Relaxed structures: Sr2Zr2Ir4Ga

The amount of Hf in Sr2Zr2Ir4Ga was varied, by putting it in place of one Zr atom in cells of 27 and 18 atoms. In each cell the atoms and the lattice relaxed.

Hf substituting for Zr in Sr2Zr2Ir4Ga (C2/m), 16.7% Hf, relaxed in PBE (VASP):
27
Lattice="-5.495 -6.0828 0.0193 -5.495 6.0828 0.0193 2.92 0 -8.506" pbc="T T T"
Ir -1.516 -2.019 -7.72
Ir -7.012 0 -7.662
Ir -1.516 2.019 -7.72
Zr -4.224 -4.069 -7.601
Zr -4.218 0 -7.584
Zr -4.224 4.069 -7.601
Ir -3.357 -2.026 -5.694
Ir -8.866 0 -5.666
Ir -3.357 2.026 -5.694
Sr -6.394 -2.036 -5.628
Sr -0.903 0 -5.648
Sr -6.394 2.036 -5.628
Ga -4.03 -4.044 -4.227
Ga -4.026 0 -4.235
Ga -4.03 4.044 -4.227
Sr -1.67 -2.033 -2.841
Sr -7.162 0 -2.832
Ir 0.795 0 -2.804
Sr -1.67 2.033 -2.841
Ir -4.695 -2.006 -2.745
Ir -4.695 2.006 -2.745
Zr -3.859 -4.074 -0.876
Hf -3.844 0 -0.889
Zr -3.859 4.074 -0.876
Ir -6.573 -2.021 -0.763
Ir -1.073 0 -0.801
Ir -6.573 2.021 -0.763

Hf substituting for Zr in Sr2Zr2Ir4Ga (C2/m), 25% Hf, relaxed in PBE (VASP):
18
Lattice="5.5627 2.0919 -0.0268 -0.0036 8.3773 0.004 2.5978 -2.0912 8.1074" pbc="T T T"
Ir 1.113 4.152 0.636
Ir 1.049 8.408 0.723
Zr 3.844 4.134 0.852
Zr 3.82 8.429 0.883
Ir 4.706 6.288 2.561
Sr 1.637 2.111 2.725
Ir 4.715 2.102 2.69
Sr 1.638 6.265 2.7
Ga 4.09 8.376 4.048
Ga 4.09 4.194 4.052
Sr 6.531 2.12 5.371
Ir 3.474 6.29 5.432
Sr 6.529 6.26 5.355
Ir 3.471 2.079 5.548
Hf 4.333 -0.029 7.185
Zr 4.294 4.22 7.23
Ir 7.064 -0.015 7.323
Ir 7.011 4.21 7.451
